GaAlSeS2 (Cm)

This crystal was modelled from GaAlO3 (Cm; itself made from Ga2O3 by substitution) by replacing O by S, then replacing 33.3% of the S by Se in an ordered pattern.

Method
We optimised the atoms and lattice with plane-wave PBEsol in GPAW, keeping the symmetry. For comparison we relaxed it with the machine-learned potential PET-OMAD-S.

Computing times, on virtual CPUs of a shared server
Method | k-points | One run
PBEsol (GPAW) | 7×4×7 | 3.2 min on 2 CPUs
PET-OMAD-S | n/a | under 1 s on 1 CPU
One run is the wall time to compute the 10-atom cell from scratch, at fixed geometry with those k-points, plus any analysis of its bands, orbitals and charges, which differs between methods.

The formation energy's elemental references include the S8 molecule.

Structure
The crystal is monoclinic (Cm). Its primitive cell in fractional coordinates:
a, b, c = 3.678, 7.108, 7.969 Å; α, β, γ = 101.87°, 103.34°, 90°
Se 0.5028 0.3057 0.0057
Se 0.8103 0.8785 0.6206
S 0.5044 0.7934 0.0088
S 0.1686 0.5503 0.3372
S 0.8255 0.4224 0.6511
S 0.1771 0.1013 0.3542
Al 0.6652 0.3088 0.3303
Al 0.0909 0.7963 0.1817
Ga 0.3431 0.6629 0.6862
Ga 0.9121 0.1803 0.8242

Properties
Property | PBEsol | PET-OMAD-S
Band gap (eV) | 1.05 | n/a
Formation energy (eV/atom) | −0.772 | −0.770
Volume per atom (Å³) | 19.81 | 19.75
Bulk modulus (GPa) | n/a | 68
Harmonic-mean electron mass (m_e) | 0.574 | n/a

In PBEsol the gap is direct; the valence edge is mainly Se p and S p.

Stability
At 0 K, PET-OMAD-S finds no imaginary vibration in a supercell of 20 atoms.